Relaxed structures: La2Pd3IrSn4

One point defect at a time was put into La2Pd3IrSn4: Sn vacancy (site 1 of 3); La vacancy. The perfect cell has 30 atoms. Its lattice was held, and the atoms relaxed.

La2Pd3IrSn4 (P-4m2), relaxed in PBEsol:
{"group": "P-4m2", "cell": {"a": 4.509, "c": 10.795}, "sites": [["Ir", "1a", 0, 0, 0], ["La", "2g", 0, 0.5, 0.7588], ["Pd", "1b", 0.5, 0.5, 0], ["Pd", "2g", 0, 0.5, 0.367], ["Sn", "1c", 0.5, 0.5, 0.5], ["Sn", "1d", 0, 0, 0.5], ["Sn", "2g", 0, 0.5, 0.1272]]}

La2Pd3IrSn4 (P-4m2), relaxed in r2SCAN:
{"group": "P-4m2", "cell": {"a": 4.55, "c": 10.869}, "sites": [["Ir", "1a", 0, 0, 0], ["La", "2g", 0, 0.5, 0.7586], ["Pd", "1b", 0.5, 0.5, 0], ["Pd", "2g", 0, 0.5, 0.3668], ["Sn", "1c", 0.5, 0.5, 0.5], ["Sn", "1d", 0, 0, 0.5], ["Sn", "2g", 0, 0.5, 0.1256]]}

A neutral Sn vacancy (site 1 of 3) in La2Pd3IrSn4 (P-4m2), 30-atom cell, relaxed in PBEsol (doubtful: the cell's symmetry or starting geometry may have kept it from a lower structure):
{"group": "C222", "cell": {"a": 6.377, "b": 19.132, "c": 10.795}, "sites": [["Ir", "2a", 0, 0, 0], ["Ir", "4g", 0, 0.342, 0], ["La", "4k", 0.25, 0.25, 0.7717], ["La", "8l", 0.2499, 0.0873, 0.2434], ["Pd", "2b", 0, 0.5, 0], ["Pd", "4g", 0, 0.1561, 0], ["Pd", "4k", 0.25, 0.25, 0.3603], ["Pd", "8l", 0.1679, 0.4438, 0.6083], ["Sn", "2d", 0, 0, 0.5], ["Sn", "4h", 0, 0.1624, 0.5], ["Sn", "4h", 0, 0.3311, 0.5], ["Sn", "4k", 0.25, 0.25, 0.1141], ["Sn", "8l", 0.2492, 0.4213, 0.8554]]}

A neutral La vacancy in La2Pd3IrSn4 (P-4m2), 30-atom cell, relaxed in PBEsol:
29
Lattice="4.5094 4.5094 0 -9.0187 4.5094 0 0 0 10.7953" pbc="T T T"
Pd -2.255 6.764 0.05
Ir -4.509 4.509 0.151
Sn 2.255 4.509 1.345
Sn -2.155 4.469 1.396
Sn -6.864 4.55 1.396
La -4.533 2.317 2.627
La -4.486 6.701 2.627
Pd 2.255 4.509 3.937
Pd -6.742 4.462 3.99
Pd -2.276 4.556 3.99
Sn -2.221 2.256 5.341
Sn 2.221 2.254 5.341
Sn -0.017 0.013 5.363
Sn -4.509 4.509 5.445
Sn 0.017 4.497 5.363
Sn -2.255 6.764 5.462
Pd -4.464 2.239 6.837
Pd -4.555 6.78 6.837
Pd 0 2.255 6.879
La -6.833 4.515 8.148
La -2.186 4.504 8.148
La 2.255 4.509 8.169
Sn -4.551 2.353 9.415
Sn -4.468 6.666 9.415
Sn 0 2.255 9.483
Ir 0.023 4.583 10.712
Ir -4.532 8.945 10.712
Pd -2.301 2.26 10.766
Pd -6.717 6.759 10.766

A neutral La vacancy in La2Pd3IrSn4 (P-4m2), 30-atom cell, relaxed in r2SCAN:
29
Lattice="4.5505 4.5505 0 -9.101 4.5505 0 0 0 10.8695" pbc="T T T"
Pd -2.275 6.826 0.036
Ir -4.551 4.55 0.123
Sn 2.275 4.55 1.335
Sn -2.195 4.522 1.388
Sn -6.906 4.579 1.388
La -4.566 2.321 2.647
La -4.535 6.78 2.647
Pd -6.803 4.508 4.015
Pd -2.298 4.593 4.015
Pd 2.275 4.55 3.964
Sn -0.016 0.014 5.397
Sn -2.243 2.275 5.378
Sn 2.243 2.276 5.378
Sn 0.016 4.537 5.397
Sn -4.551 4.55 5.48
Sn -2.275 6.826 5.488
Pd -4.51 2.259 6.892
Pd 0 2.275 6.921
Pd -4.591 6.842 6.892
La -2.222 4.55 8.205
La -6.879 4.551 8.205
La 2.275 4.55 8.214
Sn -4.577 2.348 9.506
Sn -4.524 6.753 9.506
Sn 0 2.275 9.553
Ir 0.017 4.608 10.804
Ir -4.567 9.044 10.804
Pd -2.305 2.286 10.85
Pd -6.796 6.815 10.85
